Relaxed structures: NaIn

In NaIn, every In atom was replaced by Sb, Au or Tl. Each began in the structure of NaIn, and the atoms and the lattice relaxed within its symmetry.

NaSb (Fd-3m), unstable to distortion according to a learned potential, relaxed in PBE (VASP):
{"group": "Fd-3m", "origin": 2, "cell": {"a": 7.671}, "sites": [["Na", "8b", 0.125, 0.125, 0.625], ["Sb", "8a", 0.125, 0.125, 0.125]]}

NaAu (Fd-3m), relaxed in PBE (VASP):
{"group": "Fd-3m", "origin": 2, "cell": {"a": 6.901}, "sites": [["Au", "8a", 0.125, 0.125, 0.125], ["Na", "8b", 0.125, 0.125, 0.625]]}

NaAu (Fd-3m), held on the lattice of NaIn, relaxed in PBE (VASP):
{"group": "Fd-3m", "origin": 2, "cell": {"a": 7.461}, "sites": [["Au", "8a", 0.125, 0.125, 0.125], ["Na", "8b", 0.125, 0.125, 0.625]]}
